Relaxed structures: TiTaC2

Shear strain was applied to TiTaC2 between [11-20] and [0001]. The strain is the decrease of the right angle between them, in hundredths of a radian. Indices refer to the conventional cell of the ordered crystal (R-3m). On the cubic axes of the simpler crystal in which Ti and Ta aren't told apart, [0001] is of the type <111> and [11-20] is of the type <110>. Only the atoms relaxed in the strained cells.

TiTaC2 (R-3m), +1.8% shear strain between [11-20] and [0001], relaxed in PBEsol (VASP):
{"group": "P-1", "cell": {"a": 3.097, "b": 3.097, "c": 5.321, "alpha": 89.51, "beta": 73.59, "gamma": 60.0}, "sites": [["C", "2i", 0.4983, 0.7502, 0.2546], ["Ta", "1a", 0, 0, 0], ["Ti", "1g", 0, 0.5, 0.5]]}

TiTaC2 (R-3m), +3.6% shear strain between [11-20] and [0001], relaxed in PBEsol (VASP):
{"group": "P-1", "cell": {"a": 3.097, "b": 3.097, "c": 5.295, "alpha": 89.02, "beta": 74.02, "gamma": 60.01}, "sites": [["C", "2i", 0.4996, 0.7489, 0.2546], ["Ta", "1a", 0, 0, 0], ["Ti", "1g", 0, 0.5, 0.5]]}

TiTaC2 (R-3m), +5.4% shear strain between [11-20] and [0001], relaxed in PBEsol (VASP):
{"group": "P-1", "cell": {"a": 3.097, "b": 3.097, "c": 5.27, "alpha": 88.53, "beta": 74.45, "gamma": 60.02}, "sites": [["C", "2i", 0.4991, 0.2525, 0.7454], ["Ta", "1a", 0, 0, 0], ["Ti", "1g", 0, 0.5, 0.5]]}
